Relaxed structures: Mg7ZnO8

One point defect at a time was put into Mg7ZnO8: Mg vacancy (site 3 of 4); Zn-on-Mg antisite (site 4 of 4). The perfect cell has 64 atoms. Its lattice was held, and the atoms relaxed.

Mg7ZnO8 (Cmmm), relaxed in r2SCAN:
{"group": "Cmmm", "cell": {"a": 5.957, "b": 8.428, "c": 5.957}, "sites": [["Mg", "2a", 0, 0, 0], ["Mg", "2c", 0, 0.5, 0.5], ["Mg", "2d", 0, 0, 0.5], ["Mg", "8m", 0.25, 0.25, 0.2499], ["O", "4i", 0, 0.2466, 0], ["O", "4j", 0, 0.2507, 0.5], ["O", "8o", 0.2475, 0, 0.2527], ["Zn", "2b", 0, 0.5, 0]]}

A neutral Mg vacancy (site 3 of 4) in Mg7ZnO8 (Cmmm), 64-atom cell, spin-polarized, relaxed in r2SCAN:
{"group": "Fmmm", "cell": {"a": 11.913, "b": 11.914, "c": 16.856}, "sites": [["Mg", "4a", 0, 0, 0], ["Mg", "8d", 0.25, 0, 0.25], ["Mg", "8f", 0.25, 0.25, 0.25], ["Mg", "8g", 0.2477, 0, 0.5], ["Mg", "8h", 0, 0.2476, 0.5], ["Mg", "8i", 0, 0, 0.2484], ["Mg", "32p", 0.1219, 0.1219, 0.3759], ["Mg", "32p", 0.1254, 0.1255, 0.1249], ["O", "8i", 0, 0, 0.1246], ["O", "8i", 0, 0, 0.3685], ["O", "16j", 0.25, 0.25, 0.1256], ["O", "16m", 0, 0.2493, 0.3773], ["O", "16n", 0.2493, 0, 0.3759], ["O", "16o", 0.1236, 0.1235, 0], ["O", "16o", 0.1348, 0.1346, 0.5], ["O", "32p", 0.1269, 0.1244, 0.2491], ["Zn", "8c", 0, 0.25, 0.25], ["Zn", "8e", 0.25, 0.25, 0]]}

A neutral Mg vacancy (site 3 of 4) in Mg7ZnO8 (Cmmm), 64-atom cell, spin-polarized, relaxed in PBEsol:
{"group": "Fmmm", "cell": {"a": 11.936, "b": 11.936, "c": 16.887}, "sites": [["Mg", "4a", 0, 0, 0], ["Mg", "8d", 0.25, 0, 0.25], ["Mg", "8f", 0.25, 0.25, 0.25], ["Mg", "8g", 0.2474, 0, 0.5], ["Mg", "8h", 0, 0.2472, 0.5], ["Mg", "8i", 0, 0, 0.2483], ["Mg", "32p", 0.122, 0.1221, 0.3761], ["Mg", "32p", 0.1254, 0.1256, 0.1247], ["O", "8i", 0, 0, 0.1246], ["O", "8i", 0, 0, 0.3685], ["O", "16j", 0.25, 0.25, 0.126], ["O", "16m", 0, 0.2494, 0.3771], ["O", "16n", 0.2494, 0, 0.3757], ["O", "16o", 0.1235, 0.1234, 0], ["O", "16o", 0.1348, 0.1346, 0.5], ["O", "32p", 0.1266, 0.1245, 0.2491], ["Zn", "8c", 0, 0.25, 0.25], ["Zn", "8e", 0.25, 0.25, 0]]}

A neutral Zn-on-Mg antisite (site 4 of 4) in Mg7ZnO8 (Cmmm), 64-atom cell, relaxed in r2SCAN:
{"group": "Fmmm", "cell": {"a": 11.913, "b": 11.914, "c": 16.856}, "sites": [["Mg", "4b", 0, 0, 0.5], ["Mg", "8c", 0, 0.25, 0.25], ["Mg", "8d", 0.25, 0, 0.25], ["Mg", "8e", 0.25, 0.25, 0], ["Mg", "8f", 0.25, 0.25, 0.25], ["Mg", "8h", 0, 0.2498, 0], ["Mg", "32p", 0.1249, 0.1248, 0.125], ["Mg", "32p", 0.1251, 0.1251, 0.3751], ["O", "8i", 0, 0, 0.1249], ["O", "8i", 0, 0, 0.3768], ["O", "16j", 0.25, 0.25, 0.1247], ["O", "16m", 0, 0.2497, 0.1252], ["O", "16n", 0.2498, 0, 0.1266], ["O", "16o", 0.1236, 0.1263, 0.5], ["O", "16o", 0.1253, 0.1276, 0], ["O", "32p", 0.1263, 0.1264, 0.2502], ["Zn", "4a", 0, 0, 0], ["Zn", "8g", 0.2497, 0, 0.5], ["Zn", "8i", 0, 0, 0.251]]}

A neutral Zn-on-Mg antisite (site 4 of 4) in Mg7ZnO8 (Cmmm), 64-atom cell, relaxed in PBEsol:
{"group": "Fmmm", "cell": {"a": 11.936, "b": 11.936, "c": 16.887}, "sites": [["Mg", "4b", 0, 0, 0.5], ["Mg", "8c", 0, 0.25, 0.25], ["Mg", "8d", 0.25, 0, 0.25], ["Mg", "8e", 0.25, 0.25, 0], ["Mg", "8f", 0.25, 0.25, 0.25], ["Mg", "8h", 0, 0.2496, 0], ["Mg", "32p", 0.1248, 0.1246, 0.125], ["Mg", "32p", 0.1251, 0.1251, 0.3751], ["O", "8i", 0, 0, 0.1249], ["O", "8i", 0, 0, 0.3767], ["O", "16j", 0.25, 0.25, 0.1247], ["O", "16m", 0, 0.2497, 0.1252], ["O", "16n", 0.2499, 0, 0.1265], ["O", "16o", 0.1237, 0.1263, 0.5], ["O", "16o", 0.1252, 0.1274, 0], ["O", "32p", 0.1262, 0.1263, 0.2501], ["Zn", "4a", 0, 0, 0], ["Zn", "8g", 0.2496, 0, 0.5], ["Zn", "8i", 0, 0, 0.2511]]}
